Computed properties of Cr3PO7 (R3m)

Cr3PO7 was modelled from Fe3PO7 (R3m) by replacing Fe by Cr.

Method
VASP relaxed the cell in PBE, with PBE PAW potentials (O, P, Cr_pv), a 520 eV cutoff, Gaussian smearing of 0.1 eV. A copy was also relaxed with the machine-learned potential PET-OMat-S.

Computing times, on virtual CPUs of a shared server
Method | k-points | One run
PBE (VASP) | 7×7×7 | 96 s on 6 CPUs
PET-OMat-S | n/a | under 1 s on 1 CPU
One run is the wall time to compute the 11-atom cell from scratch, at fixed geometry with those k-points, plus any analysis of its bands, orbitals and charges, which differs between methods.

A machine-learned potential finds that this structure, once disturbed, distorts and gains at least 68 meV per atom. The density of states is a broadened average over interpolated bands, and can be 20% or more from the value at the Fermi level itself. PBE often misses the gap of magnetic compounds like this one. The formation energy's elemental references include orthorhombic P. The spins were started parallel, and another order may lie lower.

Structure
The crystal is trigonal (R3m). Its primitive cell in POSCAR format:
Cr3PO7
1.0
0 4.6606 2.2771
-4.0362 -2.3303 2.2771
4.0362 -2.3303 2.2771
O P Cr
7 1 3
Direct
0.1675 0.8503 0.1675
0.8503 0.1675 0.1675
0.1675 0.1675 0.8503
0.6024 0.2288 0.6024
0.7663 0.7663 0.7663
0.2288 0.6024 0.6024
0.6024 0.6024 0.2288
0.0047 0.0047 0.0047
0.8459 0.463 0.463
0.463 0.8459 0.463
0.463 0.463 0.8459

Stability
At 0 K, PET-OMat-S finds it unstable, with imaginary vibration at the zone centre (down to 192i cm⁻¹).

Properties
Property | PBE | PET-OMat-S
Formation energy (eV/atom) | −1.918 | n/a
Spin moment per atom (μB) | 0.82 | n/a
Volume per atom (Å³) | 11.68 | 12.00
Bulk modulus (GPa) | n/a | 143
Density of states within 0.4 eV of E_F (states/eV per atom) | 0.30 | n/a

It has no band gap in PBE, and the states at the Fermi level are mainly Cr d.